Relaxed structures: Hf4ZnC2Sb

One point defect at a time was put into Hf4ZnC2Sb: Hf vacancy (site 1 of 2); Hf vacancy (site 2 of 2). The perfect cell has 32 atoms. Its lattice was held, and the atoms relaxed.

Hf4ZnC2Sb (P-6m2), relaxed in r2SCAN (VASP):
{"group": "P-6m2", "cell": {"a": 3.324, "c": 13.98}, "sites": [["C", "2i", "2/3", "1/3", 0.2481], ["Hf", "2g", 0, 0, 0.3352], ["Hf", "2h", "1/3", "2/3", 0.1598], ["Sb", "1d", "1/3", "2/3", 0.5], ["Zn", "1a", 0, 0, 0]]}

Hf4ZnC2Sb (P-6m2), relaxed in PBEsol (VASP):
{"group": "P-6m2", "cell": {"a": 3.297, "c": 13.931}, "sites": [["C", "2i", "2/3", "1/3", 0.2475], ["Hf", "2g", 0, 0, 0.335], ["Hf", "2h", "1/3", "2/3", 0.1595], ["Sb", "1d", "1/3", "2/3", 0.5], ["Zn", "1a", 0, 0, 0]]}

A neutral Hf vacancy (site 1 of 2) in Hf4ZnC2Sb (P-6m2), 32-atom cell, relaxed in r2SCAN (VASP):
{"group": "P3m1", "cell": {"a": 6.648, "c": 13.98}, "sites": [["C", "1b", "1/3", "2/3", 0.2521], ["C", "1b", "1/3", "2/3", 0.7509], ["C", "3d", 0.3352, 0.1676, 0.7526], ["C", "3d", 0.3513, 0.1757, 0.2429], ["Hf", "1a", 0, 0, 0.6645], ["Hf", "1c", "2/3", "1/3", 0.1496], ["Hf", "1c", "2/3", "1/3", 0.8449], ["Hf", "3d", 0.0001, 0.5001, 0.6659], ["Hf", "3d", 0.1624, 0.3248, 0.1661], ["Hf", "3d", 0.1666, 0.3332, 0.8404], ["Hf", "3d", 0.5041, 0.0083, 0.3331], ["Sb", "1c", "2/3", "1/3", 0.4969], ["Sb", "3d", 0.1639, 0.3278, 0.4991], ["Zn", "1a", 0, 0, 0.0026], ["Zn", "3d", 0.0384, 0.5192, 0.001]]}

A neutral Hf vacancy (site 1 of 2) in Hf4ZnC2Sb (P-6m2), 32-atom cell, relaxed in PBEsol (VASP):
{"group": "P3m1", "cell": {"a": 6.594, "c": 13.931}, "sites": [["C", "1b", "1/3", "2/3", 0.251], ["C", "1b", "1/3", "2/3", 0.7519], ["C", "3d", 0.3352, 0.1676, 0.7532], ["C", "3d", 0.3502, 0.1751, 0.2428], ["Hf", "1a", 0, 0, 0.6647], ["Hf", "1c", "2/3", "1/3", 0.1497], ["Hf", "1c", "2/3", "1/3", 0.845], ["Hf", "3d", 0.0002, 0.5001, 0.6659], ["Hf", "3d", 0.1625, 0.325, 0.1659], ["Hf", "3d", 0.1663, 0.3326, 0.8406], ["Hf", "3d", 0.5038, 0.0075, 0.3332], ["Sb", "1c", "2/3", "1/3", 0.4974], ["Sb", "3d", 0.1637, 0.3274, 0.4985], ["Zn", "1a", 0, 0, 0.0025], ["Zn", "3d", 0.0371, 0.5186, 0.0009]]}

A neutral Hf vacancy (site 2 of 2) in Hf4ZnC2Sb (P-6m2), 32-atom cell, relaxed in r2SCAN (VASP):
{"group": "P3m1", "cell": {"a": 6.648, "c": 13.98}, "sites": [["C", "1c", "2/3", "1/3", 0.2461], ["C", "1c", "2/3", "1/3", 0.7489], ["C", "3d", 0.1658, 0.3316, 0.7515], ["C", "3d", 0.174, 0.348, 0.2537], ["Hf", "1a", 0, 0, 0.8433], ["Hf", "1b", "1/3", "2/3", 0.3433], ["Hf", "1b", "1/3", "2/3", 0.6639], ["Hf", "3d", 0.0024, 0.5012, 0.839], ["Hf", "3d", 0.0108, 0.5054, 0.163], ["Hf", "3d", 0.3252, 0.1626, 0.331], ["Hf", "3d", 0.3323, 0.1662, 0.6648], ["Sb", "1a", 0, 0, 0.4998], ["Sb", "3d", 0.5019, 0.0037, 0.4996], ["Zn", "1b", "1/3", "2/3", 0.999], ["Zn", "3d", 0.391, 0.1955, 0.9962]]}

A neutral Hf vacancy (site 2 of 2) in Hf4ZnC2Sb (P-6m2), 32-atom cell, relaxed in PBEsol (VASP):
{"group": "P3m1", "cell": {"a": 6.594, "c": 13.931}, "sites": [["C", "1c", "2/3", "1/3", 0.2454], ["C", "1c", "2/3", "1/3", 0.7504], ["C", "3d", 0.1657, 0.3314, 0.752], ["C", "3d", 0.1733, 0.3467, 0.2527], ["Hf", "1a", 0, 0, 0.8435], ["Hf", "1b", "1/3", "2/3", 0.3427], ["Hf", "1b", "1/3", "2/3", 0.6641], ["Hf", "3d", 0.0028, 0.5014, 0.8392], ["Hf", "3d", 0.0104, 0.5052, 0.1626], ["Hf", "3d", 0.3261, 0.1631, 0.3314], ["Hf", "3d", 0.3326, 0.1663, 0.6648], ["Sb", "1a", 0, 0, 0.4996], ["Sb", "3d", 0.5016, 0.0032, 0.4996], ["Zn", "1b", "1/3", "2/3", 0.9993], ["Zn", "3d", 0.3836, 0.1918, 0.9962]]}
